ThCu2H2 (P6/mmm)

This crystal was derived from ThNi2H2 (P6/mmm) by replacing Ni by Cu.

We optimised the atoms and lattice with plane-wave r2SCAN in our DFT code, keeping the symmetry. For comparison we relaxed it with PBEsol (our DFT code), the machine-learned potential SevenNet-0 and MS2 (VASP).

Computing times, on virtual CPUs of a shared Intel Xeon (Granite Rapids) server
Method | k-points | One run
r2SCAN (our DFT code) | 11×11×11 | 43 s on 1 CPU
PBEsol (our DFT code) | 11×11×11 | 22 s on 1 CPU
MS2 (VASP) | 11×11×11 | not given
SevenNet-0 | n/a | under 1 s on 1 CPU
One run is the wall time to compute the 5-atom cell from scratch, at fixed geometry with those k-points, plus any analysis of its bands, orbitals and charges, which differs between methods.

The density of states is a broadened average over interpolated bands, and can be 20% or more from the value at the Fermi level itself.

The crystal is hexagonal (P6/mmm). Its primitive cell in JSON:
{"lattice_angstrom": [[4.2375, 0.0, 0.0], [-2.1188, 3.6698, 0.0], [0.0, 0.0, 3.9417]], "species": ["H", "H", "Cu", "Cu", "Th"], "fractional": [[0.3333, 0.6667, 0.0], [0.6667, 0.3333, 0.0], [0.6667, 0.3333, 0.5], [0.3333, 0.6667, 0.5], [0.0, 0.0, 0.0]]}

Property | r2SCAN | PBEsol | SevenNet-0 | MS2
Formation energy (eV/atom) | −0.282 | −0.310 | −0.302 | −0.265
Volume per atom (Å³) | 12.26 | 11.87 | 12.37 | 11.89
Bulk modulus (GPa) | n/a | 128 | 126 | n/a
Density of states at E_F (states/eV per atom) | 0.47 | 0.51 | n/a | 0.47
Highest phonon at Γ (cm⁻¹) | 996 | 967 | 1045 | n/a

It has no band gap in r2SCAN.

At 0 K, r2SCAN finds it unstable, with imaginary vibration at the zone centre (down to 107i cm⁻¹), though PBEsol finds no imaginary vibration at the zone centre.